Computed properties of Cs2TiBrICl4 (I4mm)

Cs2TiBrICl4 was built from Cs2SnBrI5 (I4mm; itself made from Cs2SnI6 by substitution) by replacing Sn by Ti, then replacing 80% of the I by Cl in an ordered pattern.

Method
We optimised the atoms and lattice with plane-wave LDA, keeping the symmetry. We then ran the hybrid HSE06+D3(BJ)-ATM on the result. For comparison we relaxed it with the machine-learned potential PET-MAD-S 1.6+D3(BJ).

Computing times, on virtual CPUs of a shared Intel Xeon (Granite Rapids) server
Method | k-points | One run
LDA | 5×5×5 | 81 s on 1 CPU
HSE06+D3(BJ)-ATM | 3×3×3 | 4.7 min on 1 CPU
PET-MAD-S 1.6+D3(BJ) | n/a | under 1 s on 1 CPU
One run is the wall time to compute the 9-atom cell from scratch, at fixed geometry with those k-points, plus any analysis of its bands, orbitals and charges, which differs between methods.

Spin-orbit coupling is left out of the properties listed below, though the crystal holds I. The formation energy's elemental references include the Br2 molecule and the I2 molecule.

Structure
data_Cs2TiBrICl4
_symmetry_space_group_name_H-M 'I4mm'
_symmetry_Int_Tables_number 107
_cell_length_a 7.393
_cell_length_b 7.393
_cell_length_c 9.629
_cell_angle_alpha 90
_cell_angle_beta 90
_cell_angle_gamma 90
loop_
_atom_site_label
_atom_site_fract_x
_atom_site_fract_y
_atom_site_fract_z
Br1 0 0 0.7365
Ti1 0 0 0.9934
Cl1 0.2785 0.2785 0.4996
I1 0 0 0.2787
Cs1 0 0.5 0.2466

Properties
Method | Band gap (eV) | Formation energy (eV/atom) | Volume per atom (Å³) | Bulk modulus (GPa)
LDA | 1.07 | −1.947 | 29.24 | n/a
HSE06+D3(BJ)-ATM | 2.23 | n/a | n/a | n/a
PET-MAD-S 1.6+D3(BJ) | n/a | −2.067 | 32.14 | 15

In LDA the gap is indirect; the valence edge is mainly I p and Cl p; the conduction edge is mainly Ti d.

Stability
At 0 K, PET-MAD-S 1.6+D3(BJ) finds no imaginary vibration in a supercell of 72 atoms. Its LDA energy of mixing from Cs2TiBrI5 and Cs2TiBrCl5 in the I4mm structure is +8 meV/atom.